BaTl2Mo2O8 (R-3m)

The starting structure is a calculated one from the Materials Cloud three-dimensional crystals database, as copied in the data set Massive Atomic Diversity.

Method
The geometry is from HSE06 (VASP, 520 eV cutoff) under symmetry constraints. Single-point runs followed with PBEsol+U (VASP; U = 3.5 eV on Mo d). Values from r2SCAN (VASP) and the machine-learned potential SevenNet-0 follow a separate relaxation.

Computing times, on virtual CPUs of a shared Intel Xeon server
Method | k-points | One run
HSE06 (VASP) | 3×3×3 | 26 min on 16 CPUs
r2SCAN (VASP) | 5×5×5 | 3.9 min on 6 CPUs
PBEsol+U (VASP) | 5×5×5 | 9 min on 1 CPU
DD-RSH-CAM (VASP) | 3×3×3 | 22 min on 16 CPUs
SevenNet-0 | n/a | under 1 s on 1 CPU
One run is the wall time to compute the 13-atom cell from scratch, at fixed geometry with those k-points, plus any analysis of its bands, orbitals and charges, which differs between methods. One run of DD-RSH-CAM (VASP) leaves out the run for its permittivity. Semilocal runs correct the energies, forces and stresses of HSE06 (VASP) for a coarse k-mesh, and a single run's time leaves them out.

A machine-learned potential finds that this structure, once disturbed, distorts and gains at least 7 meV per atom. Spin-orbit coupling is left out of the properties listed below, though the crystal holds Tl. The HSE06 k-mesh is coarse, which can put its gap about 0.05 eV off.

Properties
Property | Method and value
Band gap (eV) | HSE06 gives 4.96, r2SCAN gives 3.89, PBEsol+U gives 3.92
Formation energy (eV/atom) | HSE06 gives −2.038, r2SCAN gives −2.203
Volume per atom (Å³) | HSE06 gives 18.58, r2SCAN gives 17.96, SevenNet-0 gives 19.40
Harmonic-mean electron mass (m_e) | r2SCAN gives 1.610
Harmonic-mean hole mass (m_e) | r2SCAN gives 1.11

Stability
At 0 K, SevenNet-0 finds it unstable against strain.

Structure
The crystal is trigonal, R-3m (No. 166, hexagonal axes), with a = 6.162 Å, c = 22.041 Å. Its sites are O 6c (0, 0, 0.3203), 18h (0.1764, 0.3527, 0.0913); Mo 6c (0, 0, 0.3995); Ba 3a (0, 0, 0); Tl 6c (0, 0, 0.1953). Ba has 6 O at 2.75 Å; Mo has 4 O at 1.75 to 1.76 Å.